AuBiOTe (Cmme)

This crystal was derived from AuBiOS (C2/m) by replacing S by Te.

How was it computed?
The geometry is from r2SCAN (our DFT code, 500 eV cutoff) under symmetry constraints. Values from the hybrid HSE06 (our DFT code), PBEsol (our DFT code) and the machine-learned potential MACE-MPA-0 follow a separate relaxation.

Computing times, on virtual CPUs of a shared AMD EPYC server
Method | k-points | One run
r2SCAN (our DFT code) | 9×9×4 | 85 s on 1 CPU
r2SCAN (VASP) | 9×9×4 | not given
PBEsol (our DFT code) | 9×9×4 | 58 s on 1 CPU
SCAN (VASP) | 9×9×4 | not given
OFR2 (VASP) | 9×9×4 | not given
HSE06 (our DFT code) | 7×7×3 | 43 s on 4 CPUs
MACE-MPA-0 | n/a | under 1 s on 1 CPU
One run is the wall time to compute the 8-atom cell from scratch, at fixed geometry with those k-points, plus any analysis of its bands, orbitals and charges, which differs between methods.

Spin-orbit coupling is left out of the properties listed below, though the crystal holds Bi and Te. The density of states is a broadened average over interpolated bands, and can be 20% or more from the value at the Fermi level itself.

Where are the atoms?
The crystal is orthorhombic, Cmme (No. 67), with a = 5.747 Å, b = 5.804 Å, c = 10.469 Å. Its sites are O 4b (1/4, 0, 1/2); Te 4g (0, 3/4, 0.2156); Au 4e (1/4, 1/4, 0); Bi 4g (0, 1/4, 0.3847).

What does the calculation predict?
Band gap (eV): r2SCAN gives 0.26, HSE06 gives 0.48, PBEsol gives 0.00
Formation energy (eV/atom): r2SCAN gives −0.566, HSE06 gives −0.484, PBEsol gives −0.540, MACE-MPA-0 gives −0.612
Volume per atom (Å³): r2SCAN gives 21.83, HSE06 gives 21.67, PBEsol gives 21.21, MACE-MPA-0 gives 22.24
Bulk modulus (GPa): PBEsol gives 80, MACE-MPA-0 gives 67
Density of states at E_F (states/eV per atom): PBEsol gives 0.03
Shear modulus (GPa): PBEsol gives 27, MACE-MPA-0 gives 15
Debye temperature from elasticity (K): PBEsol gives 190, MACE-MPA-0 gives 145
Highest phonon at Γ (cm⁻¹): r2SCAN gives 368, HSE06 gives 378, PBEsol gives 369, MACE-MPA-0 gives 373

What is known of its stability?
At 0 K, r2SCAN finds a vibration that is very soft or unstable, though PBEsol finds no imaginary vibration at the zone centre.